Relaxed structures from a DFT study of interstitial Fe in SnO2 (P42/mnm)

They can include metastable forms and reference structures, such as a clean host or a free molecule. Learned potentials proposed many of the starting structures, and made any amorphous part.

A periodic cell (FeO48Sn24, charge +2, atomic moments summing to 3.9 μB), relaxed in r2SCAN:
73
Lattice="9.5187 0 0 0 9.5187 0 0 0 9.6027" pbc="T T T"
O 1.536 1.372 0.084
O 3.23 8.171 0.083
Fe 2.382 0.013 1.589
O 3.994 1.046 1.589
O 8.598 0.977 1.588
Sn 7.132 2.416 1.588
Sn 2.419 2.631 1.589
O 5.645 3.806 1.589
O 0.895 3.906 1.588
O 3.871 5.639 1.588
O 8.639 5.738 1.588
Sn 2.346 6.913 1.589
Sn 7.152 7.127 1.588
O 0.771 8.499 1.588
O 5.686 8.567 1.588
O 1.535 1.374 3.094
O 3.229 8.172 3.094
Sn 9.396 0.035 3.222
O 6.294 1.441 3.204
O 8.031 3.349 3.187
O 3.294 3.367 3.233
Sn 4.805 4.769 3.214
Sn 9.478 4.776 3.214
O 1.471 6.178 3.233
O 6.253 6.195 3.187
O 7.99 8.102 3.205
Sn 4.888 9.508 3.223
O 3.877 0.94 4.756
O 8.624 1 4.82
Sn 2.387 2.353 4.79
Sn 7.14 2.426 4.811
O 0.9 3.777 4.767
O 5.652 3.831 4.811
O 8.633 5.714 4.811
O 3.866 5.768 4.767
Sn 7.144 7.117 4.811
Sn 2.379 7.192 4.79
O 5.661 8.544 4.82
O 0.89 8.606 4.757
Sn 4.758 0.029 6.389
O 1.506 1.405 6.39
O 6.233 1.453 6.389
O 3.27 3.329 6.39
O 8.054 3.36 6.389
Sn 0.05 4.75 6.39
Sn 4.715 4.794 6.389
O 1.495 6.216 6.39
O 6.23 6.184 6.39
O 3.26 8.14 6.39
O 8.051 8.091 6.389
Sn 0.008 9.515 6.39
O 3.877 0.939 8.022
O 8.624 1.001 7.959
Sn 2.386 2.353 7.991
Sn 7.14 2.426 7.968
O 0.9 3.777 8.012
O 5.652 3.83 7.968
O 8.632 5.714 7.967
O 3.866 5.767 8.012
Sn 7.144 7.118 7.968
Sn 2.379 7.191 7.99
O 5.661 8.544 7.958
O 0.889 8.605 8.022
O 3.295 3.367 9.547
O 1.471 6.177 9.546
Sn 9.396 0.035 9.556
O 6.293 1.442 9.574
O 8.031 3.349 9.591
Sn 4.806 4.768 9.565
Sn 9.477 4.776 9.564
O 6.253 6.195 9.591
O 7.989 8.102 9.574
Sn 4.888 9.508 9.556

A periodic cell (FeO48Sn24, charge +4, atomic moments summing to 2 μB), relaxed in r2SCAN:
73
Lattice="9.5187 0 0 0 9.5187 0 0 0 9.6027" pbc="T T T"
Fe 2.377 0.006 0
Sn 9.198 0.095 0.001
O 1.359 1.534 0
O 6.27 1.486 0
O 8.12 3.227 0
O 3.343 3.29 0
Sn 4.794 4.777 0
Sn 9.479 4.754 0
O 1.412 6.24 0
O 6.151 6.305 0
O 3.395 7.996 0
O 8.002 8.045 0
Sn 5.075 9.435 0
O 3.571 0.732 1.331
O 1.184 8.798 1.331
Sn 2.397 2.539 1.641
Sn 7.126 2.451 1.633
O 0.94 3.908 1.606
O 5.716 3.901 1.597
O 3.815 5.625 1.607
O 8.556 5.63 1.597
Sn 2.356 6.992 1.641
Sn 7.146 7.08 1.632
O 8.543 0.923 1.669
O 5.729 8.607 1.669
O 6.075 1.494 3.148
O 8.198 8.036 3.148
Sn 0.032 0.059 3.223
O 1.477 1.493 3.161
O 3.405 3.252 3.216
O 8.063 3.25 3.238
Sn 9.473 4.742 3.226
Sn 4.801 4.789 3.227
O 1.348 6.28 3.216
O 6.211 6.28 3.238
O 3.277 8.037 3.162
Sn 4.721 9.472 3.223
O 3.761 0.848 4.802
O 8.546 0.897 4.802
Sn 7.06 2.327 4.802
Sn 2.392 2.389 4.801
O 0.963 3.86 4.801
O 5.712 3.864 4.801
O 3.792 5.67 4.801
O 8.561 5.667 4.802
Sn 2.362 7.142 4.802
Sn 7.214 7.203 4.801
O 5.727 8.632 4.801
O 0.993 8.682 4.801
Sn 0.033 0.058 6.38
O 1.476 1.495 6.441
O 3.407 3.25 6.386
O 8.062 3.25 6.365
Sn 9.472 4.741 6.376
Sn 4.801 4.788 6.376
O 1.349 6.279 6.387
O 6.21 6.28 6.364
O 3.276 8.038 6.442
Sn 4.723 9.471 6.38
O 6.074 1.495 6.455
O 8.197 8.037 6.455
O 8.543 0.923 7.935
O 5.73 8.607 7.934
Sn 2.398 2.538 7.962
Sn 7.126 2.451 7.97
O 0.94 3.906 7.996
O 5.717 3.901 8.005
O 3.815 5.623 7.996
O 8.557 5.63 8.005
Sn 2.357 6.991 7.962
Sn 7.146 7.079 7.97
O 3.569 0.732 8.272
O 1.182 8.798 8.271

A periodic cell (FeO48Sn24, charge +4, atomic moments summing to 3.9 μB), relaxed in r2SCAN:
73
Lattice="9.5187 0 0 0 9.5187 0 0 0 9.6027" pbc="T T T"
Fe 2.378 0.006 0
Sn 9.163 0.055 0.001
O 1.393 1.498 0
O 6.295 1.515 0
O 3.334 3.288 0
O 8.119 3.255 0
Sn 4.783 4.775 0
Sn 9.49 4.756 0
O 1.421 6.243 0
O 6.153 6.276 0
O 3.362 8.032 0
O 7.977 8.016 0
Sn 5.111 9.475 -0.001
O 3.652 0.777 1.387
O 1.103 8.753 1.387
Sn 7.138 2.466 1.636
O 0.949 3.902 1.605
O 5.706 3.896 1.6
O 3.805 5.63 1.604
O 8.567 5.636 1.6
Sn 7.134 7.066 1.636
O 8.546 0.939 1.659
Sn 2.422 2.544 1.659
Sn 2.331 6.987 1.659
O 5.725 8.592 1.659
Sn 0.031 0.045 3.215
O 1.478 1.492 3.153
O 6.101 1.489 3.15
O 3.402 3.27 3.238
O 8.072 3.261 3.24
Sn 9.476 4.742 3.23
Sn 4.797 4.789 3.23
O 1.351 6.261 3.238
O 6.201 6.27 3.24
O 3.277 8.038 3.154
O 8.172 8.042 3.15
Sn 4.722 9.485 3.215
O 3.765 0.856 4.801
O 8.555 0.902 4.802
Sn 7.07 2.327 4.802
Sn 2.38 2.375 4.801
O 0.957 3.848 4.801
O 5.72 3.864 4.801
O 3.797 5.682 4.802
O 8.553 5.666 4.802
Sn 2.374 7.156 4.801
Sn 7.203 7.204 4.801
O 5.718 8.629 4.801
O 0.99 8.675 4.801
Sn 0.032 0.045 6.388
O 1.477 1.492 6.449
O 3.402 3.269 6.364
O 8.071 3.261 6.363
Sn 9.476 4.741 6.373
Sn 4.797 4.788 6.373
O 1.353 6.26 6.365
O 6.201 6.27 6.363
O 3.277 8.038 6.449
Sn 4.723 9.485 6.387
O 6.101 1.489 6.453
O 8.172 8.042 6.453
O 8.548 0.939 7.944
Sn 2.423 2.544 7.944
Sn 2.332 6.986 7.944
O 5.726 8.592 7.943
Sn 7.138 2.465 7.967
O 0.949 3.901 7.999
O 5.706 3.896 8.003
O 3.806 5.629 7.998
O 8.567 5.635 8.003
Sn 7.134 7.065 7.967
O 3.651 0.777 8.216
O 1.103 8.753 8.216

A periodic cell (FeO48Sn24), relaxed in r2SCAN:
73
Lattice="9.5187 0 0 0 9.5187 0 0 0 9.6027" pbc="T T T"
Fe 2.39 0.004 0
Sn 9.299 0.078 0.002
O 6.262 1.483 0
O 1.336 1.615 0.005
O 3.359 3.31 0.001
O 8.122 3.254 0
Sn 9.508 4.75 0
Sn 4.789 4.776 0
O 1.423 6.213 0
O 6.178 6.271 0
O 8.044 8.037 0
O 3.657 0.787 1.435
O 1.125 8.738 1.425
Sn 7.145 2.423 1.625
Sn 2.399 2.485 1.621
O 0.958 3.906 1.618
O 5.739 3.885 1.592
O 3.823 5.621 1.621
O 8.558 5.638 1.597
Sn 2.383 7.043 1.617
Sn 7.154 7.103 1.625
O 8.543 0.914 1.664
O 5.753 8.609 1.657
Sn 0.067 0.016 3.202
O 1.462 1.506 3.186
O 6.12 1.494 3.169
O 3.395 3.268 3.212
O 8.089 3.268 3.229
Sn 4.808 4.765 3.22
Sn 9.491 4.761 3.22
O 1.386 6.259 3.208
O 6.211 6.256 3.228
O 3.322 8.018 3.183
O 8.18 8.031 3.168
Sn 4.713 9.512 3.199
O 3.773 0.885 4.804
O 8.578 0.878 4.806
Sn 7.116 2.322 4.802
Sn 2.391 2.402 4.803
O 5.738 3.846 4.8
O 0.969 3.875 4.799
O 3.812 5.649 4.804
O 8.561 5.679 4.803
Sn 2.392 7.123 4.8
Sn 7.184 7.203 4.801
O 1.009 8.639 4.799
O 5.723 8.647 4.797
Sn 0.07 0.013 6.404
O 1.461 1.507 6.42
O 6.12 1.494 6.434
O 3.395 3.267 6.394
O 8.088 3.268 6.375
Sn 4.808 4.764 6.384
Sn 9.491 4.76 6.382
O 1.386 6.257 6.391
O 6.211 6.257 6.374
O 3.322 8.018 6.416
O 8.18 8.031 6.434
Sn 4.715 9.509 6.401
O 8.547 0.916 7.945
O 5.758 8.613 7.94
Sn 7.145 2.423 7.978
Sn 2.398 2.484 7.986
O 0.959 3.907 7.981
O 5.74 3.885 8.007
O 3.823 5.62 7.986
O 8.559 5.639 8.009
Sn 2.381 7.04 7.983
Sn 7.154 7.102 7.978
O 3.658 0.787 8.176
O 1.126 8.738 8.168
O 3.444 7.913 9.598
Sn 5 9.448 9.601

A periodic cell (FeO48Sn24, charge +1, atomic moments summing to 3 μB), relaxed in r2SCAN:
73
Lattice="9.5187 0 0 0 9.5187 0 0 0 9.6027" pbc="T T T"
O 1.531 1.385 0.079
O 3.243 8.152 0.079
Fe 2.383 0.014 1.589
O 8.598 0.967 1.589
O 3.989 1.055 1.589
Sn 7.133 2.41 1.588
Sn 2.421 2.647 1.587
O 5.653 3.806 1.587
O 0.891 3.91 1.587
O 3.874 5.635 1.59
O 8.63 5.739 1.589
Sn 2.344 6.898 1.59
Sn 7.151 7.135 1.588
O 0.777 8.49 1.587
O 5.686 8.577 1.587
O 1.522 1.393 3.098
O 3.234 8.16 3.098
Sn 9.398 0.038 3.232
O 6.285 1.444 3.205
O 8.034 3.343 3.186
O 3.298 3.373 3.237
Sn 4.811 4.77 3.214
Sn 9.473 4.775 3.214
O 1.468 6.17 3.239
O 6.251 6.2 3.186
O 8 8.099 3.205
Sn 4.884 9.507 3.23
O 3.868 0.942 4.76
O 8.615 0.997 4.827
Sn 2.383 2.361 4.793
Sn 7.139 2.424 4.81
O 0.897 3.78 4.768
O 5.66 3.832 4.811
O 8.624 5.711 4.813
O 3.87 5.768 4.769
Sn 7.145 7.12 4.81
Sn 2.381 7.182 4.794
O 5.666 8.545 4.823
O 0.898 8.604 4.758
Sn 4.759 0.03 6.389
O 1.499 1.407 6.39
O 6.229 1.455 6.389
O 3.273 3.333 6.389
O 8.055 3.357 6.389
Sn 0.046 4.751 6.39
Sn 4.719 4.792 6.389
O 1.491 6.212 6.391
O 6.228 6.187 6.39
O 3.266 8.137 6.391
O 8.056 8.089 6.389
Sn 0.007 9.514 6.39
O 3.868 0.941 8.021
O 8.619 0.999 7.956
Sn 2.384 2.362 7.987
Sn 7.139 2.423 7.969
O 0.896 3.777 8.01
O 5.66 3.833 7.966
O 8.625 5.712 7.968
O 3.869 5.765 8.011
Sn 7.145 7.119 7.969
Sn 2.382 7.182 7.987
O 5.67 8.548 7.951
O 0.898 8.603 8.019
Sn 9.4 0.036 9.549
O 3.297 3.375 9.541
O 1.467 6.172 9.542
Sn 4.886 9.506 9.547
O 6.284 1.445 9.574
O 8.032 3.344 9.592
Sn 4.811 4.769 9.565
Sn 9.472 4.775 9.564
O 6.25 6.202 9.592
O 7.999 8.099 9.574

A periodic cell (FeO48Sn24, charge +1, atomic moments summing to 0.9 μB), relaxed in r2SCAN:
73
Lattice="9.5187 0 0 0 9.5187 0 0 0 9.6027" pbc="T T T"
Fe 2.391 0.004 0
O 6.265 1.493 0.003
O 3.346 3.297 0.001
O 8.118 3.266 0.001
Sn 4.782 4.772 0.001
O 1.435 6.229 -0.001
O 6.182 6.26 -0.001
O 3.454 7.928 0.005
Sn 5.024 9.451 0.008
O 1.096 8.729 1.437
O 3.715 0.809 1.473
Sn 7.148 2.435 1.627
Sn 2.404 2.483 1.629
O 0.961 3.899 1.611
O 5.726 3.879 1.597
O 3.823 5.62 1.617
O 8.577 5.644 1.596
Sn 2.385 7.037 1.628
Sn 7.157 7.088 1.624
O 8.537 0.913 1.656
O 5.771 8.607 1.661
Sn 0.049 0.014 3.2
O 1.461 1.496 3.177
O 6.142 1.498 3.177
O 3.382 3.271 3.22
O 8.093 3.277 3.226
Sn 4.798 4.765 3.221
Sn 9.506 4.758 3.218
O 6.213 6.246 3.225
O 1.398 6.254 3.214
O 3.325 8.027 3.178
O 8.171 8.027 3.17
Sn 4.735 9.515 3.21
O 3.783 0.884 4.811
O 8.576 0.888 4.8
Sn 7.12 2.341 4.804
Sn 2.386 2.388 4.804
O 0.967 3.863 4.801
O 5.729 3.851 4.802
O 3.814 5.661 4.802
O 8.57 5.674 4.801
Sn 2.396 7.138 4.799
Sn 7.179 7.184 4.799
O 0.999 8.641 4.792
O 5.724 8.637 4.803
Sn 0.046 0.01 6.393
O 1.458 1.497 6.425
O 6.13 1.498 6.433
O 3.384 3.271 6.389
O 8.087 3.279 6.377
Sn 4.794 4.768 6.385
Sn 9.502 4.76 6.382
O 6.208 6.247 6.377
O 1.399 6.253 6.383
O 3.321 8.028 6.427
O 8.159 8.027 6.426
Sn 4.732 9.511 6.402
O 8.529 0.919 7.942
O 5.763 8.613 7.947
Sn 7.143 2.437 7.979
Sn 2.397 2.488 7.975
O 0.959 3.905 7.985
O 5.723 3.881 8.007
O 3.82 5.626 7.992
O 8.574 5.646 8.007
Sn 2.377 7.042 7.974
Sn 7.153 7.09 7.976
O 1.067 8.717 8.13
O 3.686 0.796 8.165
Sn 9.276 0.075 9.594
O 1.327 1.598 9.597
Sn -0.001 4.753 9.601
O 8.035 8.032 9.6

A periodic cell (FeO48Sn24, charge +3, atomic moments summing to 1 μB), relaxed in r2SCAN:
73
Lattice="9.5187 0 0 0 9.5187 0 0 0 9.6027" pbc="T T T"
Fe 2.377 0.006 0
O 6.263 1.491 0.001
O 1.345 1.569 0
O 8.119 3.239 0
Sn 4.782 4.776 -0.001
Sn 9.491 4.755 0.001
O 1.417 6.23 0.003
O 6.154 6.291 0
O 3.41 7.962 0
O 8.009 8.04 0
Sn 5.044 9.445 0.003
O 3.615 0.751 1.375
O 1.142 8.782 1.373
Sn 7.128 2.441 1.629
Sn 2.393 2.509 1.629
O 0.944 3.907 1.613
O 5.721 3.896 1.595
O 3.812 5.624 1.613
O 8.552 5.634 1.596
Sn 2.365 7.023 1.631
Sn 7.145 7.089 1.629
O 8.533 0.917 1.666
O 5.742 8.612 1.667
Sn 0.036 0.039 3.214
O 1.46 1.498 3.173
O 6.091 1.497 3.16
O 3.393 3.255 3.212
O 8.07 3.261 3.232
Sn 4.795 4.777 3.222
Sn 9.479 4.753 3.222
O 1.361 6.277 3.212
O 6.203 6.27 3.232
O 3.295 8.031 3.175
O 8.183 8.033 3.16
Sn 4.716 9.493 3.211
O 3.764 0.866 4.801
O 8.55 0.89 4.803
Sn 7.082 2.333 4.801
Sn 2.385 2.395 4.801
O 0.962 3.871 4.801
O 5.716 3.86 4.801
O 3.793 5.66 4.801
O 8.557 5.671 4.802
Sn 2.369 7.136 4.802
Sn 7.19 7.198 4.801
O 5.723 8.641 4.8
O 0.99 8.665 4.801
Sn 0.038 0.038 6.392
O 1.459 1.499 6.428
O 6.089 1.498 6.444
O 3.394 3.254 6.391
O 8.069 3.261 6.371
Sn 4.794 4.777 6.381
Sn 9.478 4.753 6.381
O 1.361 6.275 6.391
O 6.202 6.27 6.371
O 3.295 8.032 6.43
O 8.181 8.033 6.443
Sn 4.718 9.491 6.389
O 8.531 0.918 7.936
O 5.74 8.614 7.937
Sn 7.128 2.441 7.975
Sn 2.389 2.507 7.971
O 0.943 3.906 7.99
O 5.721 3.896 8.007
O 3.811 5.624 7.99
O 8.552 5.634 8.008
Sn 2.362 7.022 7.973
Sn 7.144 7.09 7.974
O 3.612 0.749 8.229
O 1.139 8.78 8.227
Sn 9.229 0.085 9.6
O 3.338 3.3 9.6

A periodic cell (FeO48Sn24, charge +3, atomic moments summing to 2.9 μB), relaxed in r2SCAN:
73
Lattice="9.5187 0 0 0 9.5187 0 0 0 9.6027" pbc="T T T"
O 1.595 1.301 0.167
O 3.173 8.24 0.166
Fe 2.383 0.012 1.589
O 3.92 1.026 1.589
O 8.605 0.97 1.588
Sn 7.131 2.417 1.588
Sn 2.444 2.686 1.59
O 5.631 3.798 1.588
O 0.892 3.911 1.588
O 3.873 5.633 1.588
O 8.653 5.746 1.588
Sn 2.321 6.857 1.589
Sn 7.153 7.125 1.587
O 0.846 8.517 1.587
O 5.679 8.573 1.588
O 1.592 1.304 3.012
O 3.17 8.243 3.011
Sn 9.383 0.042 3.23
O 6.28 1.447 3.198
O 8.02 3.347 3.185
O 3.303 3.369 3.248
Sn 4.82 4.775 3.219
Sn 9.464 4.769 3.219
O 1.463 6.176 3.248
O 6.265 6.198 3.186
O 8.005 8.095 3.197
Sn 4.901 9.502 3.23
O 3.874 0.926 4.752
O 8.633 1.022 4.816
Sn 2.407 2.35 4.795
Sn 7.127 2.433 4.814
O 0.898 3.745 4.753
O 5.643 3.839 4.819
O 8.641 5.706 4.818
O 3.866 5.801 4.753
Sn 7.157 7.112 4.814
Sn 2.357 7.195 4.795
O 5.65 8.523 4.815
O 0.891 8.621 4.753
Sn 0.004 0.011 6.39
Sn 4.762 0.016 6.389
O 1.52 1.402 6.391
O 6.233 1.441 6.389
O 3.271 3.344 6.39
O 8.05 3.356 6.389
Sn 0.056 4.727 6.39
Sn 4.709 4.818 6.39
O 1.494 6.202 6.39
O 6.234 6.189 6.389
O 3.246 8.144 6.39
O 8.051 8.105 6.389
O 3.874 0.925 8.026
O 8.633 1.022 7.964
Sn 2.408 2.35 7.986
Sn 7.127 2.432 7.965
O 0.899 3.745 8.026
O 5.643 3.839 7.961
O 8.641 5.706 7.96
O 3.868 5.801 8.026
Sn 7.157 7.112 7.964
Sn 2.357 7.195 7.986
O 5.651 8.523 7.962
O 0.891 8.619 8.026
Sn 9.383 0.041 9.549
O 3.303 3.369 9.533
O 1.463 6.175 9.533
Sn 4.901 9.501 9.548
O 6.278 1.448 9.581
O 8.02 3.346 9.593
Sn 4.819 4.776 9.56
Sn 9.464 4.769 9.56
O 6.265 6.197 9.592
O 8.005 8.096 9.58

A periodic cell (FeO48Sn24, charge +3, atomic moments summing to 4.8 μB), relaxed in r2SCAN:
73
Lattice="9.5187 0 0 0 9.5187 0 0 0 9.6027" pbc="T T T"
O 1.6 1.324 0.157
O 3.167 8.218 0.158
Fe 2.383 0.012 1.588
O 8.615 0.97 1.588
O 3.961 1.059 1.588
Sn 7.128 2.411 1.588
Sn 2.455 2.724 1.589
O 5.632 3.795 1.588
O 0.897 3.927 1.589
O 3.869 5.618 1.588
O 8.653 5.75 1.588
Sn 2.309 6.82 1.588
Sn 7.157 7.133 1.588
O 0.804 8.486 1.588
O 5.669 8.574 1.589
O 1.599 1.326 3.019
O 3.165 8.22 3.019
Sn 9.382 0.039 3.231
O 6.294 1.438 3.204
O 8.017 3.342 3.183
Sn 4.833 4.774 3.221
Sn 9.451 4.771 3.222
O 6.267 6.202 3.183
O 7.992 8.105 3.204
Sn 4.901 9.506 3.232
O 3.305 3.376 3.253
O 1.46 6.169 3.253
O 3.869 0.924 4.75
O 0.897 8.622 4.749
O 8.643 1.021 4.817
Sn 2.397 2.352 4.794
Sn 7.134 2.43 4.816
O 0.89 3.748 4.752
O 5.646 3.837 4.822
O 8.637 5.707 4.823
O 3.874 5.796 4.751
Sn 7.15 7.115 4.816
Sn 2.368 7.193 4.794
O 5.64 8.523 4.817
Sn 0.008 0.006 6.389
Sn 4.757 0.02 6.39
O 1.522 1.397 6.39
O 6.236 1.439 6.389
O 3.267 3.336 6.39
O 8.054 3.354 6.389
Sn 0.062 4.729 6.39
Sn 4.703 4.815 6.389
O 1.499 6.209 6.39
O 6.23 6.19 6.389
O 3.243 8.148 6.39
O 8.048 8.105 6.389
O 3.868 0.923 8.031
O 8.643 1.021 7.962
Sn 2.398 2.352 7.986
Sn 7.133 2.429 7.963
O 0.891 3.748 8.028
O 5.646 3.837 7.956
O 8.637 5.707 7.957
O 3.875 5.796 8.027
Sn 7.151 7.115 7.963
Sn 2.368 7.193 7.986
O 5.641 8.523 7.962
O 0.897 8.62 8.03
Sn 9.382 0.039 9.547
O 3.305 3.376 9.526
O 1.46 6.168 9.526
Sn 4.902 9.505 9.548
O 6.293 1.439 9.575
O 8.018 3.341 9.595
Sn 4.832 4.774 9.557
Sn 9.451 4.77 9.558
O 6.267 6.202 9.596
O 7.991 8.105 9.575

A periodic cell (FeO96Sn48, charge +2, atomic moments summing to 3.9 μB), relaxed in r2SCAN:
145
Lattice="-9.5187 -9.5187 0 9.5187 -9.5187 0 0 -9.5187 9.6027" pbc="T T T"
O 1.451 -12.833 0
O 3.306 -10.981 0.007
Sn -0.001 -9.514 0.005
Sn 4.76 -9.524 0.005
O 1.453 -8.057 0.006
O -1.466 -6.206 0.002
O 3.308 -6.205 0
O -3.293 -3.313 0.002
O -6.283 -10.887 0.092
O -7.994 -8.151 0.092
O -0.932 -18.098 1.601
Sn -2.396 -16.646 1.601
Sn 2.408 -16.407 1.601
O -3.826 -15.201 1.601
O 0.871 -15.168 1.601
O -5.631 -13.39 1.601
O -0.934 -13.356 1.601
O 3.812 -13.39 1.601
Sn -7.167 -12.149 1.601
Sn -2.364 -11.911 1.601
Sn 2.373 -11.9 1.601
Sn 7.129 -11.909 1.601
O -8.734 -10.55 1.601
O -3.828 -10.458 1.6
O 0.913 -10.451 1.601
O 5.686 -10.45 1.601
Fe -7.139 -9.519 1.601
O -0.927 -8.588 1.601
O 3.846 -8.588 1.601
O -5.544 -8.487 1.601
Sn -2.369 -7.129 1.601
Sn 2.386 -7.139 1.601
O -3.857 -5.704 1.601
O 0.947 -5.648 1.601
O -0.902 -3.816 1.601
O 1.524 -17.67 3.11
O -6.284 -10.887 3.109
O -1.495 -20.496 3.211
Sn -0.124 -19.019 3.244
O -3.29 -17.592 3.206
O -6.211 -15.724 3.201
O -1.458 -15.734 3.204
O 3.302 -15.704 3.245
Sn -4.733 -14.3 3.218
Sn -0.028 -14.257 3.219
Sn 4.78 -14.261 3.211
O -8.062 -12.852 3.245
O -3.302 -12.823 3.204
O 1.451 -12.834 3.201
O 6.225 -12.832 3.199
O -1.47 -10.966 3.206
O 3.306 -10.981 3.194
Sn -4.635 -9.538 3.244
Sn -0.001 -9.514 3.196
Sn 4.76 -9.524 3.196
O -3.264 -8.061 3.211
O 1.453 -8.057 3.194
O -1.466 -6.207 3.199
Sn -0.021 -4.778 3.211
O -0.92 -22.872 4.805
Sn 2.377 -21.384 4.812
O 0.905 -19.945 4.779
O -0.925 -18.08 4.838
O 3.854 -18.131 4.779
Sn 2.382 -16.692 4.812
Sn -2.396 -16.643 4.809
Sn 7.152 -16.64 4.816
O -3.844 -15.2 4.821
O 0.918 -15.242 4.782
O 5.679 -15.203 4.805
O -0.915 -13.357 4.821
O -5.677 -13.315 4.782
O 3.838 -13.339 4.801
Sn -2.364 -11.914 4.809
Sn 2.378 -11.895 4.793
Sn 7.126 -11.917 4.816
O -3.834 -10.477 4.838
O 5.68 -10.452 4.798
O 0.921 -10.449 4.79
O -0.922 -8.587 4.799
O 3.837 -8.589 4.79
Sn 2.381 -7.144 4.793
O 0.922 -5.7 4.801
Sn 0.022 -23.808 6.398
O 1.462 -22.339 6.402
O -1.453 -20.495 6.397
O 3.29 -20.469 6.402
Sn -4.762 -19.029 6.379
Sn 0.002 -19.047 6.424
Sn 4.757 -19.029 6.424
O -3.307 -17.581 6.407
O 1.469 -17.607 6.402
O 6.212 -17.581 6.397
O -6.222 -15.737 6.402
O -1.452 -15.722 6.395
O 3.297 -15.737 6.402
O 8.067 -15.723 6.409
Sn -4.781 -14.268 6.406
Sn 0.022 -14.289 6.406
Sn 4.738 -14.268 6.398
O -3.308 -12.834 6.396
O 1.462 -12.82 6.402
O 6.211 -12.835 6.409
O -1.453 -10.977 6.407
O 3.29 -10.95 6.401
Sn 0.002 -9.528 6.38
O 1.469 -8.088 6.402
O 0.918 -24.76 8.022
O -0.916 -22.876 7.983
O 3.837 -22.858 8.003
Sn -2.364 -21.433 7.995
Sn 2.378 -21.413 8.01
O -3.834 -19.996 7.965
O 0.921 -19.968 8.014
O 5.681 -19.971 8.005
O -5.665 -18.131 8.024
O -0.921 -18.105 8.005
O 3.838 -18.108 8.014
O 8.593 -18.08 7.966
Sn -7.136 -16.691 7.991
Sn 2.382 -16.663 8.01
Sn -2.367 -16.64 7.988
Sn 7.123 -16.643 7.995
O -3.84 -15.204 7.998
O 0.922 -15.218 8.003
O 5.674 -15.2 7.983
O -0.92 -13.354 7.998
O 3.841 -13.316 8.023
Sn -2.392 -11.917 7.988
Sn 2.377 -11.865 7.992
O 0.905 -10.426 8.025
O -1.458 -25.253 9.6
Sn -0.027 -23.776 9.585
O -3.302 -22.342 9.6
O -1.47 -20.484 9.598
O 8.024 -20.496 9.593
Sn -4.635 -19.057 9.56
Sn 9.394 -19.018 9.56
O -3.264 -17.58 9.593
O 6.229 -17.592 9.598
O -6.217 -15.704 9.559
Sn -4.739 -14.261 9.592
Sn -0.021 -14.296 9.592
Sn 4.787 -14.301 9.585
O 1.457 -12.852 9.559
